Relaxed structures from a DFT study of interstitial Zn in Y3Al5O12 (Ia-3d)

They can include metastable forms and reference structures, such as a clean host or a free molecule. Learned potentials proposed many of the starting structures, and made any amorphous part.

A periodic cell (Al20O48Y12Zn), relaxed in r2SCAN:
81
Lattice="6.0052 6.0052 -6.0052 6.0052 6.0052 6.0052 6.0052 -6.0052 -6.0052" pbc="T T T"
O 11.654 0.67 -10.328
Al 10.469 0.257 -9.134
O 13.23 2.403 -8.6
O 9.26 1.284 -8.411
O 11.624 0.09 -7.829
Al 11.996 2.966 -7.473
O 9.046 -2.644 -7.189
O 8.374 3.392 -7.208
O 7.742 -0.288 -6.59
O 6.615 -4.221 -6.41
O 12.639 4.183 -6.335
O 11.342 1.875 -6.239
Al 12.04 0.075 -5.989
Y 8.997 1.523 -6.004
Al 8.987 4.509 -5.997
Y 15.017 4.495 -6.003
Al 11.985 5.92 -5.976
Al 8.834 -1.475 -5.906
O 6.585 1.809 -5.615
O 10.189 -0.406 -5.441
O 7.786 5.645 -5.395
O 13.816 6.408 -5.431
O 14.438 2.636 -4.783
O 9.602 3.39 -4.782
O 8.359 -2.634 -4.698
Y 6.014 -2.995 -4.503
Y 11.984 3.037 -4.494
Al 5.979 3.004 -4.44
O 6.377 -0.634 -4.247
O 12.373 0.566 -4.216
O 11.619 5.415 -4.218
O 8.613 1.184 -3.573
O 15.421 4.86 -3.561
O 9.357 7.221 -3.602
O 7.282 3.569 -3.357
O 13.189 8.433 -3.389
O 4.79 2.253 -3.347
Al 7.53 -0.118 -3.04
Y 4.492 -0.025 -3.001
Y 10.516 -0.01 -3
Al 14.916 2.927 -3.013
Al 9.093 3.022 -3.028
Y 7.492 5.997 -2.998
Al 10.498 6.025 -2.998
Y 13.476 6.013 -2.992
Al 9.008 8.988 -2.971
O 10.83 2.371 -2.665
O 13.162 3.655 -2.73
O 4.787 -2.429 -2.609
O 8.683 -1.248 -2.375
O 2.6 1.17 -2.416
O 9.389 4.802 -2.396
O 6.391 0.342 -1.786
O 11.622 6.631 -1.787
Zn 4.795 4.247 -1.669
Y 6.518 2.495 -1.473
Al 12.036 3.01 -1.523
Y 12.001 9.009 -1.494
O 8.672 2.615 -1.21
O 9.634 8.634 -1.199
O 4.203 -0.386 -0.596
O 10.253 0.319 -0.618
O 7.817 6.394 -0.573
O 11.426 4.214 -0.385
Y 2.996 1.504 0.011
Al 9.123 1.473 0.043
Y 9.028 4.517 0.007
Al 11.987 6.031 0.003
Al 9.037 7.506 0.016
O 6.712 4.199 0.323
O 5.397 1.747 0.355
O 11.405 10.224 0.41
O 10.23 6.356 0.606
O 9.64 2.619 1.257
Al 5.987 3.029 1.452
O 8.648 4.776 2.393
O 4.779 3.606 2.607
Al 8.967 3.032 3.009
Al 7.496 5.963 2.993
O 6.373 5.368 4.213
Al 6.025 6 5.978

A periodic cell (Al20O48Y12Zn, charge +1, atomic moments summing to 0.8 μB), relaxed in r2SCAN:
81
Lattice="6.0052 6.0052 -6.0052 6.0052 6.0052 6.0052 6.0052 -6.0052 -6.0052" pbc="T T T"
O 11.606 0.426 -10.197
Al 10.467 -0.067 -8.955
O 13.185 2.428 -8.735
O 9.4 1.235 -8.417
Al 12.033 3.06 -7.518
O 8.39 3.385 -7.182
O 8.081 -0.453 -6.645
O 11.446 1.846 -6.379
O 12.623 4.251 -6.366
O 6.549 -4.263 -6.339
Al 9.52 -1.451 -6.159
Al 12.063 0.08 -5.967
Y 9.038 1.531 -5.981
Al 9.01 4.522 -5.977
Y 15 4.519 -5.988
Al 11.998 6.015 -5.962
O 6.598 1.804 -5.671
O 7.79 5.641 -5.379
O 13.77 6.359 -5.367
Zn 7.283 -1.685 -5.312
O 10.363 -0.214 -5.309
O 8.964 -2.537 -4.84
O 14.365 2.668 -4.773
O 9.621 3.392 -4.771
Al 6.003 3.012 -4.507
Y 12.006 3.032 -4.47
Y 5.59 -3.402 -4.415
O 6.347 -0.348 -4.23
O 12.438 0.669 -4.189
O 11.634 5.402 -4.179
O 8.65 1.257 -3.596
O 15.343 4.767 -3.587
O 9.365 7.228 -3.575
O 4.802 2.36 -3.411
O 7.212 3.625 -3.376
O 13.206 8.379 -3.319
Y 10.529 0.032 -2.981
Al 7.513 0.084 -2.955
Al 9.017 3.029 -2.992
Y 7.502 5.998 -2.985
Al 10.492 6.007 -2.981
Y 13.503 5.998 -2.979
Y 4.471 -0.001 -2.942
Al 14.937 9.029 -2.949
O 4.744 -2.361 -2.6
O 10.787 2.419 -2.603
O 13.225 3.599 -2.564
O 8.616 -1.189 -2.428
O 2.639 1.218 -2.365
O 9.351 4.804 -2.376
O 6.367 0.618 -1.743
O 5.552 5.378 -1.698
O 11.622 6.603 -1.746
Y 6.043 2.95 -1.512
Y 12.027 9.056 -1.493
Al 11.985 3.01 -1.445
O 3.744 3.29 -1.3
O 8.38 2.639 -1.222
O 9.56 8.655 -1.204
O 4.213 -0.346 -0.573
O 10.193 0.383 -0.576
O 7.759 6.394 -0.638
O 11.305 4.268 -0.333
Y 3 1.52 0.019
Al 8.927 1.484 -0.019
Y 8.933 4.514 0.028
Al 11.737 6.205 0.03
Al 8.913 7.554 0.003
Al 12.012 11.955 -0.008
O 5.413 1.789 0.412
O 6.588 4.222 0.39
O 11.387 10.209 0.357
O 10.083 6.424 0.654
O 9.429 2.624 1.227
Al 6.005 3.007 1.544
O 8.607 4.79 2.431
O 4.864 3.651 2.735
Al 3.056 3.03 3.011
Al 7.508 6.026 3.035
Al 9.011 8.985 2.994
O 6.379 5.413 4.24

A periodic cell (Al20O48Y12Zn, charge +1, atomic moments summing to 0.9 μB), relaxed in r2SCAN:
81
Lattice="6.0052 6.0052 -6.0052 6.0052 6.0052 6.0052 6.0052 -6.0052 -6.0052" pbc="T T T"
O 11.664 0.629 -10.192
Al 10.52 0 -9.002
Al 9.027 3.004 -8.97
O 13.223 2.449 -8.641
O 9.418 1.207 -8.362
Al 12.015 3.08 -7.53
O 8.378 3.369 -7.213
O 7.731 -0.364 -6.625
O 6.583 -4.187 -6.384
O 11.387 1.892 -6.405
O 12.641 4.243 -6.371
Al 12.005 0.209 -6.174
Al 8.936 -1.513 -6.105
Y 8.961 1.522 -5.998
Al 8.987 4.504 -6.014
Y 15.001 4.506 -5.976
Al 6.023 5.998 -5.928
O 10.215 -0.347 -5.724
O 6.588 1.791 -5.641
O 7.779 5.631 -5.402
O 13.73 6.428 -5.363
O 8.443 -2.6 -4.801
O 14.386 2.65 -4.786
O 9.589 3.396 -4.785
Y 5.994 -2.99 -4.502
Al 5.985 2.997 -4.504
Y 11.984 3.062 -4.499
O 6.38 -0.609 -4.232
O 12.32 0.672 -4.243
O 11.621 5.417 -4.212
O 8.623 1.263 -3.621
O 15.391 4.795 -3.604
O 9.286 7.157 -3.639
O 4.777 2.386 -3.376
O 7.192 3.614 -3.371
O 13.318 8.289 -3.302
Y 4.483 0.006 -3.008
Al 7.528 -0.018 -3.037
Al 8.957 3.088 -3.011
Y 7.502 5.992 -3.035
Al 10.476 6.012 -2.997
Y 13.519 5.976 -2.952
Al 8.998 8.961 -3
O 4.783 -2.357 -2.644
O 10.782 2.606 -2.605
O 13.239 3.63 -2.628
Y 10.421 0.455 -2.53
O 8.729 -1.17 -2.381
O 2.601 1.215 -2.411
O 9.328 4.818 -2.363
O 6.386 0.571 -1.824
O 5.688 5.397 -1.809
O 11.601 6.608 -1.778
Y 5.981 2.989 -1.522
Al 12.036 3.097 -1.471
Y 11.999 9.008 -1.498
O 8.414 2.614 -1.198
O 3.591 3.341 -1.245
O 9.582 8.646 -1.201
O 4.196 -0.41 -0.644
O 7.767 6.389 -0.584
O 10.207 0.403 -0.375
O 11.374 4.248 -0.333
Al 5.981 -0.045 -0.053
Y 2.991 1.481 -0.011
Y 8.994 4.52 0.018
Al 11.972 6.022 0.005
Al 8.995 7.519 0.017
Al 8.958 1.541 0.103
O 5.351 1.673 0.247
O 11.396 10.221 0.381
O 6.572 4.038 0.473
O 10.194 6.382 0.625
O 9.602 2.681 1.256
Al 6.15 2.582 1.473
Zn 5.13 4.768 1.719
O 8.58 4.79 2.415
O 4.839 3.069 2.576
Al 7.451 6.019 3.002
Al 8.998 8.993 2.988
O 6.337 5.448 4.268

A periodic cell (Al20O48Y12Zn, charge +2), relaxed in HSE06:
81
Lattice="6.0052 6.0052 -6.0052 6.0052 6.0052 6.0052 6.0052 -6.0052 -6.0052" pbc="T T T"
O 11.64 0.489 -10.181
O 13.232 2.41 -8.68
Zn 10.885 0.991 -8.389
O 9.116 1.376 -8.285
Al 12.096 3.117 -7.534
O 8.319 3.478 -7.191
O 7.776 -0.394 -6.611
O 11.469 1.75 -6.56
O 6.603 -4.179 -6.365
O 12.621 4.266 -6.364
Al 6.054 -5.939 -6.051
Al 9.028 -1.484 -6.051
Y 14.896 4.524 -6.069
Y 8.935 1.52 -6.011
Al 9.023 4.541 -5.994
O 6.643 1.746 -5.717
O 10.253 -0.325 -5.491
O 5.467 4.266 -5.415
O 7.825 5.701 -5.395
O 13.775 6.429 -5.444
O 8.43 -2.606 -4.809
O 14.363 2.621 -4.829
O 9.664 3.36 -4.831
Y 6.046 -2.922 -4.548
Al 6.2 2.87 -4.533
Y 12.002 3.018 -4.509
O 6.347 -0.605 -4.224
O 12.365 0.625 -4.223
O 11.664 5.416 -4.238
Al 4.958 4.841 -3.68
O 15.255 4.772 -3.723
O 8.623 1.223 -3.632
O 9.428 7.255 -3.609
O 4.852 2.772 -3.405
O 7.312 3.603 -3.413
O 13.151 8.476 -3.385
Al 9.031 -2.97 -3.033
Y 4.484 -0.077 -2.986
Al 7.491 0.016 -3.028
Y 10.487 0.02 -3.004
Al 9.065 3.009 -3.01
Al 14.921 3.003 -3.019
Y 7.641 6.025 -3.022
Al 10.561 6.028 -3.021
Y 13.55 6.036 -3.018
O 10.802 2.375 -2.652
O 13.18 3.597 -2.662
O 4.8 -2.418 -2.636
O 2.68 1.222 -2.451
O 8.603 -1.196 -2.406
O 9.43 4.804 -2.423
O 5.659 5.221 -2
O 6.335 0.647 -1.842
O 11.661 6.635 -1.802
Y 6.095 2.957 -1.475
Al 11.988 3.012 -1.516
Y 11.999 9.03 -1.54
O 3.573 3.372 -1.258
O 8.45 2.646 -1.216
O 9.628 8.682 -1.214
O 4.232 -0.349 -0.622
O 10.234 0.335 -0.576
O 7.8 6.358 -0.638
O 11.379 4.224 -0.387
Al 12.004 5.984 -0.05
Al 5.992 0.051 0.014
Y 3.036 1.54 -0.019
Al 9.042 1.511 0.02
Y 9.037 4.507 -0.008
Al 9.015 7.515 -0.02
Al 6.059 5.98 0.057
O 6.612 4.228 0.34
O 5.377 1.825 0.355
O 10.233 6.404 0.619
O 9.623 2.65 1.241
Al 5.957 3.049 1.483
O 8.619 4.811 2.384
O 4.775 3.683 2.626
Al 8.898 3.068 3.006
Al 7.5 6.032 2.998
O 6.36 5.433 4.221

A periodic cell (Al20O48Y12Zn, charge +1, net moment 1 μB), relaxed in HSE06:
81
Lattice="6.0052 6.0052 -6.0052 6.0052 6.0052 6.0052 6.0052 -6.0052 -6.0052" pbc="T T T"
O 11.658 0.368 -10.3
O 13.327 2.527 -8.662
Zn 10.895 0.999 -8.478
O 9.108 1.371 -8.269
Al 12.038 3.038 -7.546
O 8.329 3.485 -7.188
O 7.787 -0.405 -6.626
O 6.6 -4.182 -6.359
O 11.432 1.79 -6.377
O 12.605 4.248 -6.393
Al 9.035 -1.491 -6.062
Y 14.879 4.51 -6.092
Y 8.975 1.521 -6.012
Al 9.033 4.552 -5.994
O 6.667 1.716 -5.728
O 10.251 -0.343 -5.475
O 7.837 5.703 -5.41
O 13.778 6.42 -5.446
O 8.449 -2.601 -4.819
O 14.357 2.613 -4.832
O 9.646 3.387 -4.811
Y 6.025 -2.96 -4.488
Al 6.198 2.825 -4.541
Y 11.99 3.043 -4.51
O 6.362 -0.598 -4.231
O 12.367 0.619 -4.19
O 11.662 5.418 -4.238
Al 4.962 4.798 -3.718
O 15.255 4.751 -3.742
O 8.627 1.235 -3.63
O 9.426 7.261 -3.614
O 4.843 2.713 -3.415
O 7.29 3.586 -3.419
O 13.166 8.482 -3.39
Al 9.055 -2.943 -3.042
Y 4.493 -0.051 -2.992
Al 7.501 0.016 -3.029
Y 10.494 0.042 -2.988
Al 9.049 3.028 -3.008
Al 14.914 2.992 -3.023
Al 10.542 6.024 -3.025
Y 13.558 6.034 -3.014
Y 7.581 6.091 -3.006
O 4.764 -2.265 -2.597
O 10.793 2.399 -2.637
O 13.185 3.599 -2.646
O 8.647 -1.161 -2.409
O 2.668 1.22 -2.441
O 9.393 4.825 -2.41
O 5.614 5.173 -2.036
O 6.35 0.652 -1.842
O 11.661 6.615 -1.808
Y 6.083 2.971 -1.479
Al 11.992 3.017 -1.498
Y 12.006 9.013 -1.534
O 3.577 3.361 -1.268
O 8.447 2.652 -1.205
O 9.653 8.676 -1.215
O 4.235 -0.321 -0.605
O 10.229 0.332 -0.597
O 7.777 6.378 -0.633
O 11.371 4.216 -0.366
Al 5.994 0.042 0.001
Y 3.032 1.543 -0.006
Al 9.045 1.506 0.02
Y 9.028 4.513 -0.001
Al 12.018 5.965 -0.049
Al 9.015 7.519 -0.027
Al 6.043 6.017 0.088
O 6.606 4.25 0.336
O 5.393 1.833 0.357
O 11.457 10.185 0.546
O 10.232 6.403 0.604
O 9.629 2.64 1.25
Al 5.973 3.06 1.482
O 8.611 4.817 2.366
O 4.793 3.687 2.629
Al 8.921 3.082 3.024
Al 7.504 6.023 3.008
O 6.367 5.416 4.224
Al 6.065 6.049 5.942

A periodic cell (Al20O48Y12Zn), relaxed in HSE06:
81
Lattice="6.0052 6.0052 -6.0052 6.0052 6.0052 6.0052 6.0052 -6.0052 -6.0052" pbc="T T T"
O 11.494 -0.116 -10.085
Zn 10.73 1.479 -9.245
Al 10.415 -0.859 -8.708
O 13.338 2.531 -8.647
O 9.438 0.538 -8.131
Al 11.948 3.019 -7.602
O 8.522 3.386 -7.264
O 7.726 -0.38 -6.53
O 11.43 1.801 -6.368
O 12.593 4.222 -6.391
O 6.528 -4.196 -6.198
Al 9.04 -1.426 -6.041
Y 9.04 1.489 -6.013
Al 9.04 4.532 -6.004
Y 14.959 4.492 -6.047
Al 5.958 5.926 -5.956
O 6.66 1.835 -5.669
O 10.257 -0.351 -5.373
O 7.789 5.644 -5.409
O 13.775 6.408 -5.404
O 8.505 -2.591 -4.843
O 14.332 2.533 -4.829
O 9.636 3.383 -4.81
Y 6.201 -2.668 -4.479
Al 6.037 3.047 -4.537
Y 11.987 3.015 -4.529
O 6.408 -0.44 -4.23
O 12.363 0.638 -4.202
O 11.637 5.396 -4.222
O 15.159 4.615 -3.791
O 8.679 1.239 -3.624
O 9.37 7.227 -3.637
O 4.808 2.53 -3.366
O 7.265 3.581 -3.394
O 13.331 8.428 -3.33
Al 14.882 2.951 -3.079
Y 10.522 0.024 -2.992
Al 7.542 0.065 -2.988
Y 4.528 0.177 -3.041
Al 9.03 3.018 -3.029
Y 7.461 6.018 -2.991
Al 10.498 6.017 -3.029
Y 13.505 5.973 -3.004
O 4.847 -1.93 -2.611
O 10.782 2.386 -2.616
O 13.16 3.545 -2.592
O 8.676 -1.165 -2.429
O 9.365 4.812 -2.415
O 2.618 1.286 -2.323
O 6.398 0.65 -1.781
O 11.642 6.64 -1.827
O 5.809 5.21 -1.652
Y 12.02 8.986 -1.519
Y 6.164 2.952 -1.449
Al 11.956 2.97 -1.441
O 3.665 3.634 -1.396
O 8.443 2.645 -1.223
O 9.635 8.647 -1.237
O 10.208 0.37 -0.553
O 7.813 6.37 -0.631
O 4.201 -0.276 -0.549
O 11.378 4.268 -0.381
Al 9.008 7.512 -0.055
Al 5.994 0 0
Y 2.978 1.512 0.033
Al 8.999 1.519 0.02
Y 9.044 4.547 -0.046
Al 6.05 5.996 0.039
Al 12.013 6.081 -0.027
O 11.387 10.132 0.238
O 5.399 1.83 0.381
O 6.717 4.199 0.445
O 10.251 6.435 0.577
O 9.539 2.712 1.221
Al 6.074 2.994 1.529
O 8.634 4.974 2.353
O 4.846 3.602 2.642
Al 3.07 3.022 2.997
Al 9.024 3.338 2.964
Al 7.485 6.103 3.027
O 6.386 5.455 4.231

A periodic cell (Al20O48Y12Zn, charge +2), relaxed in DD-RSH-CAM:
81
Lattice="6.0052 6.0052 -6.0052 6.0052 6.0052 6.0052 6.0052 -6.0052 -6.0052" pbc="T T T"
O 11.637 0.475 -10.186
O 13.232 2.421 -8.684
Zn 10.883 0.986 -8.389
O 9.104 1.38 -8.288
Al 12.1 3.104 -7.533
O 8.329 3.482 -7.184
O 7.778 -0.388 -6.594
O 11.483 1.74 -6.569
O 6.585 -4.175 -6.361
O 12.608 4.259 -6.366
Al 9.029 -1.482 -6.053
Y 14.885 4.523 -6.073
Al 6.05 -5.933 -6.046
Y 8.927 1.523 -6.009
Al 9.021 4.546 -5.99
O 6.628 1.754 -5.709
O 10.253 -0.323 -5.511
O 13.776 6.426 -5.456
O 5.477 4.267 -5.413
O 7.83 5.712 -5.406
O 8.447 -2.606 -4.812
O 14.373 2.619 -4.833
O 9.658 3.36 -4.836
Y 6.056 -2.91 -4.544
Al 6.197 2.885 -4.53
Y 12.002 3.022 -4.512
O 6.35 -0.594 -4.22
O 12.362 0.611 -4.22
O 11.668 5.436 -4.233
Al 4.945 4.838 -3.7
O 15.245 4.77 -3.723
O 8.633 1.216 -3.619
O 9.426 7.253 -3.597
O 4.862 2.805 -3.398
O 7.326 3.579 -3.414
O 13.145 8.491 -3.38
Al 9.033 -2.973 -3.033
Y 4.49 -0.096 -2.979
Al 7.495 0.019 -3.026
Y 10.485 0.019 -2.998
Al 9.069 3.008 -3.01
Al 14.919 3.004 -3.022
Y 7.636 6.018 -3.026
Al 10.559 6.03 -3.018
Y 13.548 6.035 -3.018
O 10.805 2.391 -2.655
O 13.177 3.581 -2.669
O 4.807 -2.439 -2.633
O 2.69 1.219 -2.471
O 8.606 -1.195 -2.417
O 9.43 4.807 -2.437
O 5.659 5.208 -2.036
O 6.336 0.635 -1.844
O 11.667 6.622 -1.804
Y 6.107 2.961 -1.478
Al 11.99 3.013 -1.517
Y 12.002 9.031 -1.54
O 3.548 3.37 -1.258
O 8.465 2.649 -1.213
O 9.616 8.683 -1.21
O 4.232 -0.347 -0.609
O 10.228 0.336 -0.568
O 7.802 6.349 -0.62
O 11.397 4.224 -0.387
Al 5.993 0.053 0.017
Y 3.041 1.544 -0.018
Al 9.039 1.511 0.02
Y 9.042 4.504 -0.006
Al 12.005 5.987 -0.05
Al 9.014 7.511 -0.02
Al 6.062 5.979 0.066
O 6.594 4.229 0.342
O 5.388 1.83 0.353
O 10.231 6.399 0.601
O 9.601 2.651 1.24
Al 5.957 3.05 1.485
O 8.621 4.812 2.41
O 4.775 3.669 2.631
Al 8.888 3.065 3.01
Al 7.5 6.035 3
O 6.358 5.453 4.222

A periodic cell (Al20O48Y12Zn, charge +1, net moment 1 μB), relaxed in DD-RSH-CAM:
81
Lattice="6.0052 6.0052 -6.0052 6.0052 6.0052 6.0052 6.0052 -6.0052 -6.0052" pbc="T T T"
O 11.652 0.344 -10.314
O 13.33 2.548 -8.666
Zn 10.886 0.969 -8.486
O 9.101 1.379 -8.276
Al 12.04 3.021 -7.547
O 8.339 3.488 -7.181
O 7.791 -0.4 -6.614
O 6.586 -4.174 -6.354
O 11.452 1.785 -6.371
O 12.588 4.24 -6.393
Al 9.037 -1.488 -6.066
Y 14.856 4.507 -6.103
Y 8.971 1.523 -6.011
Al 9.033 4.555 -5.991
O 6.656 1.716 -5.727
O 10.255 -0.339 -5.502
O 5.464 4.168 -5.46
O 13.777 6.419 -5.458
O 7.844 5.711 -5.422
O 8.469 -2.598 -4.823
O 14.367 2.611 -4.834
O 9.642 3.386 -4.817
Y 6.032 -2.939 -4.489
Al 6.201 2.824 -4.542
Y 11.983 3.05 -4.511
O 6.362 -0.585 -4.225
O 12.367 0.61 -4.168
O 11.664 5.438 -4.234
Al 4.952 4.778 -3.751
O 15.244 4.747 -3.747
O 8.641 1.223 -3.619
O 9.422 7.259 -3.601
O 4.851 2.746 -3.42
O 7.309 3.545 -3.424
O 13.158 8.503 -3.383
Al 9.054 -2.943 -3.042
Y 4.497 -0.068 -2.976
Al 7.504 0.019 -3.028
Y 10.494 0.044 -2.969
Al 9.051 3.026 -3.009
Al 14.909 2.994 -3.022
Al 10.538 6.027 -3.023
Y 13.558 6.034 -3.013
Y 7.573 6.084 -3.01
O 13.179 3.586 -2.652
O 4.775 -2.283 -2.6
O 10.794 2.417 -2.635
O 2.678 1.219 -2.454
O 8.65 -1.157 -2.418
O 9.389 4.828 -2.425
O 5.619 5.146 -2.095
O 6.352 0.643 -1.845
O 11.665 6.601 -1.813
Y 6.09 2.981 -1.488
Al 11.992 3.02 -1.497
Y 12.002 9.013 -1.527
O 3.555 3.36 -1.268
O 8.459 2.654 -1.199
O 9.639 8.676 -1.208
O 4.235 -0.318 -0.591
O 10.219 0.329 -0.588
O 7.776 6.374 -0.612
O 11.388 4.221 -0.366
Al 0.061 0.056 -0.06
Al 12.02 5.967 -0.051
Al 5.993 0.046 0.003
Y 3.042 1.548 -0.003
Al 9.042 1.508 0.023
Y 9.031 4.513 -0.003
Al 9.015 7.516 -0.024
Al 6.052 6.028 0.13
O 6.589 4.256 0.339
O 5.407 1.843 0.353
O 10.23 6.398 0.587
O 9.611 2.645 1.248
Al 5.97 3.065 1.484
O 8.614 4.818 2.39
O 4.792 3.675 2.636
Al 8.908 3.083 3.029
Al 7.51 6.024 3.02
O 6.367 5.435 4.231

A periodic cell (Al20O48Y12Zn), relaxed in DD-RSH-CAM:
81
Lattice="6.0052 6.0052 -6.0052 6.0052 6.0052 6.0052 6.0052 -6.0052 -6.0052" pbc="T T T"
O 11.496 -0.152 -10.08
Zn 10.734 1.471 -9.29
Al 10.411 -0.858 -8.706
O 13.351 2.579 -8.64
O 9.441 0.541 -8.156
Al 11.954 3.024 -7.606
O 8.535 3.389 -7.266
O 7.735 -0.372 -6.52
O 11.44 1.806 -6.376
O 12.576 4.224 -6.387
O 6.528 -4.192 -6.202
Al 9.045 -1.423 -6.045
Y 9.045 1.491 -6.02
Al 9.043 4.531 -6.006
Y 14.961 4.49 -6.039
Al 5.958 5.915 -5.954
Al 11.996 6.004 -5.999
O 6.646 1.832 -5.671
O 10.256 -0.343 -5.392
O 7.793 5.643 -5.421
O 13.774 6.399 -5.41
O 8.528 -2.592 -4.85
O 14.343 2.531 -4.83
O 9.624 3.378 -4.815
Y 6.238 -2.652 -4.485
Al 6.04 3.045 -4.537
Y 11.982 3.012 -4.537
O 6.409 -0.425 -4.221
O 12.361 0.632 -4.204
O 11.638 5.409 -4.214
O 15.156 4.605 -3.777
O 8.684 1.24 -3.609
O 9.364 7.224 -3.62
O 4.82 2.535 -3.364
O 7.269 3.567 -3.395
O 13.309 8.453 -3.32
Al 14.881 2.951 -3.08
Y 10.525 0.03 -2.992
Al 7.546 0.07 -2.986
Y 4.534 0.167 -3.04
Al 9.03 3.016 -3.031
Y 7.455 6.007 -2.989
Al 10.495 6.016 -3.026
Y 13.505 5.96 -2.999
O 4.831 -1.956 -2.622
O 10.783 2.401 -2.616
O 13.154 3.532 -2.598
O 8.688 -1.148 -2.433
O 9.362 4.812 -2.426
O 2.627 1.287 -2.34
O 6.398 0.639 -1.781
O 11.644 6.621 -1.827
O 5.805 5.208 -1.654
Y 6.172 2.95 -1.452
Y 12.005 8.97 -1.517
Al 11.957 2.97 -1.44
O 3.653 3.645 -1.4
O 8.452 2.641 -1.216
O 9.626 8.648 -1.228
O 7.816 6.365 -0.619
O 4.2 -0.275 -0.534
O 10.205 0.371 -0.522
O 11.389 4.263 -0.375
Al 9.008 7.508 -0.051
Y 2.978 1.509 0.036
Al 8.991 1.517 0.027
Y 9.045 4.542 -0.049
Al 6.05 5.993 0.035
Al 12.018 6.08 -0.024
O 11.411 10.125 0.228
O 5.417 1.832 0.38
O 6.702 4.198 0.444
O 10.249 6.426 0.564
O 9.493 2.707 1.238
Al 6.065 3.001 1.53
O 8.628 4.985 2.366
O 4.841 3.592 2.647
Al 3.073 3.027 3.006
Al 8.99 3.357 2.961
Al 7.482 6.114 3.025
O 6.38 5.482 4.227
